Relaxed structures: LaAlO3

In LaAlO3, a fraction x of the La atoms was replaced by Bi. Every composition used one cell of 20 atoms with 4 of these sites, and the atoms and the lattice relaxed.

La3BiAl4O12 (Im-3m), unstable to distortion according to a learned potential, relaxed in PBEsol (VASP):
{"group": "Im-3m", "cell": {"a": 7.534}, "sites": [["Al", "8c", 0.25, 0.25, 0.25], ["Bi", "2a", 0, 0, 0], ["La", "6b", 0, 0, 0.5], ["O", "24h", 0, 0.2504, 0.2504]]}

LaBiAl2O6 (P4/mmm), relaxed in r2SCAN (VASP):
{"group": "P4/mmm", "cell": {"a": 5.33, "c": 3.774}, "sites": [["Al", "2f", 0, 0.5, 0], ["Bi", "1b", 0, 0, 0.5], ["La", "1d", 0.5, 0.5, 0.5], ["O", "2e", 0, 0.5, 0.5], ["O", "4j", 0.2501, 0.2501, 0]]}

LaBiAl2O6 (P4/mmm), relaxed in PBEsol (VASP):
{"group": "P4/mmm", "cell": {"a": 5.319, "c": 3.766}, "sites": [["Al", "2f", 0, 0.5, 0], ["Bi", "1b", 0, 0, 0.5], ["La", "1d", 0.5, 0.5, 0.5], ["O", "2e", 0, 0.5, 0.5], ["O", "4j", 0.2506, 0.2506, 0]]}

LaBi3Al4O12 (Im-3m), unstable to distortion according to a learned potential, relaxed in PBEsol (VASP):
{"group": "Im-3m", "cell": {"a": 7.517}, "sites": [["Al", "8c", 0.25, 0.25, 0.25], ["Bi", "6b", 0, 0, 0.5], ["La", "2a", 0, 0, 0], ["O", "24h", 0, 0.2498, 0.2498]]}
